Monoclinic Ca4HfZr3S12 from first principles

Ca4HfZr3S12 was derived from SrZrS3 (Pnma) by replacing Sr by Ca, then replacing 25% of the Zr by Hf in an ordered pattern.

Method
PBEsol: plane-wave DFT (our DFT code), gave the structure
HSE06@PBE: hybrid DFT (GPAW), at the PBEsol geometry
MACE-MPA-0: machine-learned potential, relaxed for itself

Computing times, on virtual CPUs of a shared Intel Xeon (Granite Rapids) server
Method | k-points | One run
PBEsol (our DFT code) | 3×5×2 | 84 s on 1 CPU
r2SCAN (our DFT code) | 3×5×2 | 2.2 min on 1 CPU
HSE06@PBE (GPAW) | 2×3×1 | not given
MACE-MPA-0 | n/a | under 1 s on 1 CPU
One run is the wall time to compute the 20-atom cell from scratch, at fixed geometry with those k-points, plus any analysis of its bands, orbitals and charges, which differs between methods.

The formation energy's elemental references include the S8 molecule.

Structure
The crystal is monoclinic (Pm). Its primitive cell in POSCAR format:
Ca4HfZr3S12
1.0
8.178 0 -0.0063
0 3.6914 0
-0.0105 0 13.8409
S Ca Hf Zr
12 4 1 3
Direct
0.6586 0.75 0.4564
0.1755 0.25 0.792
0.5032 0.25 0.1043
0.0019 0.25 0.3953
0.3416 0.25 0.5434
0.9977 0.75 0.6048
0.1604 0.75 0.0435
0.6757 0.25 0.7081
0.3244 0.75 0.2921
0.8243 0.75 0.2056
0.8421 0.25 0.9595
0.4989 0.75 0.8956
0.0991 0.25 0.2004
0.899 0.75 0.8002
0.6016 0.25 0.2988
0.3997 0.75 0.7007
0.6924 0.75 0.0456
0.1955 0.75 0.4536
0.8045 0.25 0.5463
0.3039 0.25 0.9538

Properties
Property | Method and value
Band gap (eV) | PBEsol gives 0.42, HSE06@PBE gives 1.49
Formation energy (eV/atom) | PBEsol gives −1.821, MACE-MPA-0 gives −1.738
Volume per atom (Å³) | PBEsol gives 20.89, MACE-MPA-0 gives 22.04
Bulk modulus (GPa) | MACE-MPA-0 gives 52

In PBEsol the gap is direct; the valence edge is mainly S p; the conduction edge is mainly Zr d.

Stability
At 0 K, MACE-MPA-0 finds no imaginary vibration in a supercell of 40 atoms.